Crystal record: PtAgCu2 (R-3m)

This crystal was derived from NiAgCu2 (R-3m; itself made from Cu by substitution) by replacing Ni by Pt.

Structure relaxed by PBEsol in the program VASP. Relaxed separately: the machine-learned potential PET-OMat-S.

Computing times, on virtual CPUs of a shared server
Method | k-points | One run
PBEsol (VASP) | 15×15×15 | 95 s on 2 CPUs
rSCAN (VASP) | 15×15×15 | 8.3 min on 2 CPUs
PET-OMat-S | n/a | under 1 s on 1 CPU
One run is the wall time to compute the 4-atom cell from scratch, at fixed geometry with those k-points, plus any analysis of its bands, orbitals and charges, which differs between methods.

The plasma energy is the unscreened one, from the bands' slopes on the Fermi surface, which was sampled on a fine grid of its own, and not on the k-mesh. It is not the plasmon's energy, which is shifted by transitions between bands. Among metals that have been measured, Drude fits to optical data mostly come within 10% of such values for simple and noble metals. They are up to about 40% lower for transition metals and their compounds, and lower still for strongly correlated ones. The mean over directions is a root mean square. Spin-orbit coupling can matter with Pt: in tests on metals with 5d elements, it lowered the plasma energy by 5% typically and 17% at most. The product ρλ of resistivity and mean free path follows from the Fermi surface alone, which was sampled on a fine grid of its own, and not on the k-mesh. It assumes one mean free path λ for all electrons, and gives neither ρ nor λ by itself. The smaller it is, the less resistivity a thin film's or wire's surfaces add. As a guide to real films it is rough: among metals that have been measured, fits to resistivity against thickness match it for some, and are larger for most, at times tenfold. The mean over directions is a harmonic one, and can be far from the value in any one direction: here the values in the basal plane and along c differ by a factor of up to 1.5. Spin-orbit coupling can matter with Pt: in tests on W and Pt, it raised ρλ by 10 to 25%.

Property | PBEsol | PET-OMat-S
Formation energy (eV/atom) | −0.021 | −0.028
Volume per atom (Å³) | 13.74 | 14.38
Drude plasma energy (mean over directions), in eV | 7.31 | n/a
Resistivity times mean free path, ρλ (mean over directions), in 10⁻¹⁶ Ω m² | 8.49 | n/a

It has no band gap in PBEsol.

At 0 K, PET-OMat-S finds no imaginary vibration in a supercell of 64 atoms.

The crystal is trigonal (R-3m). Its primitive cell in fractional coordinates:
a, b, c = 2.717, 2.717, 8.74 Å; α, β, γ = 98.94°, 98.94°, 60°
Pt 0.5 0.5 0.5
Cu 0.2487 0.2487 0.7461
Cu 0.7513 0.7513 0.2539
Ag 0 0 0